Computed properties of Pt2Ti2MoWS12 (C2)

Pt2Ti2MoWS12 was built from PtSnMoS6 (P312; itself made from SnS2 by substitution) by replacing 50% of the Mo by W in an ordered pattern, then replacing Sn by Ti.

VASP relaxed the cell in rev-vdW-DF2, with PBE PAW potentials (S, Ti_sv, Mo_sv, W_sv, Pt), a 450 eV cutoff, Gaussian smearing of 0.1 eV. That geometry also served for r2SCAN+rVV10 (VASP).

Computing times, on virtual CPUs of a shared Intel Xeon server
Method | k-points | One run
rev-vdW-DF2 (VASP) | 5×5×5 | not given
r2SCAN+rVV10 (VASP) | 5×5×5 | not given
HSE06 (VASP) | 3×3×3 | not given
PBEsol+DMFT (w2dynamics) | 6×4×4 | 16 min on 16 CPUs
One run is the wall time to compute the 18-atom cell from scratch, at fixed geometry with those k-points, plus any analysis of its bands, orbitals and charges, which differs between methods. DMFT's k-points and times are for primitive cells, which can have fewer atoms, and one run covers its bands and all the iterations of its loop.

A machine-learned potential finds that this structure, once disturbed, distorts and gains at least 29 meV per atom. The formation energy's elemental references include the S8 molecule. The density of states is a broadened average over interpolated bands, and can be 20% or more from the value at the Fermi level itself. The spins were started parallel, and another order may lie lower.

Method | Formation energy (eV/atom) | Spin moment per atom (μB) | Volume per atom (Å³) | Density of states within 0.4 eV of E_F (states/eV per atom)
rev-vdW-DF2 | −0.776 | 0.09 | 18.88 | 0.50
r2SCAN+rVV10 | n/a | 0.14 | n/a | 0.37

It has no band gap in rev-vdW-DF2. Dynamical mean-field theory (PBEsol+DMFT in w2dynamics; U = 3.2 eV and J = 0.53 eV on Mo d; U = 3.7 eV and J = 0.57 eV on Ti d; a static U of 3 eV on S p) describes the paramagnet at 600 K. Such results depend on U and J, and some true Mott insulators stay metals. The paramagnet is a bad metal, in which d electrons of Mo scatter too strongly to form quasiparticles, so it has no mass enhancement. It has unscreened d moments of up to 1.4 μB.

The crystal is monoclinic (C2). Its primitive cell in fractional coordinates:
a, b, c = 5.787, 8.236, 8.236 Å; α, β, γ = 77.1°, 111.08°, 111.08°
S 0.9501 0.27 0.9664
S 0.4684 0.8057 0.4621
S 0.5316 0.5379 0.1943
S 0.0499 0.0336 0.73
S 0.4669 0.4714 0.7906
S 0.9648 0.9609 0.313
S 0.0352 0.687 0.0391
S 0.5331 0.2094 0.5286
S 0.4617 0.1228 0.1127
S 0.9586 0.6124 0.6211
S 0.0414 0.3789 0.3876
S 0.5383 0.8873 0.8772
W 0.5 0.1981 0.8019
Mo 0 0.6756 0.3244
Ti 0 0.9649 0.0351
Ti 0.5 0.5293 0.4707
Pt 0 0.3229 0.6771
Pt 0.5 0.8319 0.1681